Computed properties of B4PNSb2 (Pmm2)

This crystal was modelled from B4PAsSb2 (Pmm2; itself made from BP by substitution) by replacing As by N.

We optimised the atoms and lattice with plane-wave r2SCAN in VASP, keeping the symmetry. For comparison we relaxed it with the machine-learned potential PET-MAD-S 1.6.

Computing times, on virtual CPUs of a shared Intel Xeon server
Method | k-points | One run
r2SCAN (VASP) | 11×11×4 | 3.5 min on 1 CPU
TPSS (VASP) | 11×11×4 | 5 min on 1 CPU
TM (VASP) | 11×11×4 | 3.3 min on 1 CPU
HSE06 (VASP) | 10×10×4 | 10 min on 16 CPUs
PET-MAD-S 1.6 | n/a | under 1 s on 1 CPU
One run is the wall time to compute the 8-atom cell from scratch, at fixed geometry with those k-points, plus any analysis of its bands, orbitals and charges, which differs between methods. HSE06 (VASP) takes its exact exchange from every second k-point along each axis.

A machine-learned potential finds that this structure, once disturbed, distorts and gains at least 219 meV per atom. The formation energy's elemental references include orthorhombic P. The density of states is a broadened average over interpolated bands, and can be 20% or more from the value at the Fermi level itself.

Property | r2SCAN | PET-MAD-S 1.6
Formation energy (eV/atom) | 0.404 | 0.377
Volume per atom (Å³) | 13.16 | 13.15
Density of states at E_F (states/eV per atom) | 0.06 | n/a

It has no band gap in r2SCAN, and the states at the Fermi level are mainly B p and Sb p. It has none in HSE06 either.

At 0 K, PET-MAD-S 1.6 finds it unstable, with imaginary vibration at the zone centre (down to 381i cm⁻¹). In r2SCAN it is unstable against its elements.

The crystal is orthorhombic (Pmm2). Its primitive cell in POSCAR format:
B4PNSb2
1.0
3.3435 0 0
0 3.3412 0
0 0 9.4235
B P N Sb
4 1 1 2
Direct
0 0 0.9809
0.5 0.5 0.2072
0 0 0.5068
0.5 0.5 0.8048
0 0.5 0.0949
0.5 0 0.8922
0.5 0 0.3593
0 0.5 0.6538